Computed properties of NbZrO4 (Pmn21)

This crystal was derived from HfZrO4 (Pmn21; itself made from HfO2 by substitution) by replacing Hf by Nb.

Method
VASP relaxed the cell in r2SCAN, with PBE PAW potentials (O, Zr_sv, Nb_sv), a 520 eV cutoff, Gaussian smearing of 0.1 eV. A copy was also relaxed with the machine-learned potential SevenNet-l3i5.

Computing times, on virtual CPUs of a shared server
Method | k-points | One run
r2SCAN (VASP) | 9×3×6 | not given
r2SCAN (GPAW) | 9×3×6 | 5.9 min on 8 CPUs
MS2 (VASP) | 9×3×6 | not given
SevenNet-l3i5 | n/a | under 1 s on 1 CPU
One run is the wall time to compute the 12-atom cell from scratch, at fixed geometry with those k-points, plus any analysis of its bands, orbitals and charges, which differs between methods.

A machine-learned potential finds that this structure, once disturbed, distorts and gains at least 13 meV per atom. The density of states is a broadened average over interpolated bands, and can be 20% or more from the value at the Fermi level itself.

Properties
Property | Method and value
Formation energy (eV/atom) | r2SCAN gives −3.220, SevenNet-l3i5 gives −2.806
Volume per atom (Å³) | r2SCAN gives 12.40, SevenNet-l3i5 gives 12.83
Bulk modulus (GPa) | SevenNet-l3i5 gives 199
Density of states within 0.4 eV of E_F (states/eV per atom) | r2SCAN gives 0.38

It has no band gap in r2SCAN, and the states at the Fermi level are mainly Nb d.

Stability
At 0 K, SevenNet-l3i5 finds it unstable, with imaginary vibration in a supercell of 48 atoms (down to 133i cm⁻¹).

Structure
data_NbZrO4
_symmetry_space_group_name_H-M 'Pmn21'
_symmetry_Int_Tables_number 31
_cell_length_a 3.134
_cell_length_b 9.726
_cell_length_c 4.882
_cell_angle_alpha 90
_cell_angle_beta 90
_cell_angle_gamma 90
loop_
_atom_site_label
_atom_site_fract_x
_atom_site_fract_y
_atom_site_fract_z
O1 0 0.0218 0.7096
O2 0 0.2221 0.3064
O3 0 0.7305 0.2976
O4 0 0.5259 0.6869
Zr1 0 0.3724 0.9978
Nb1 0 0.8781 0.0018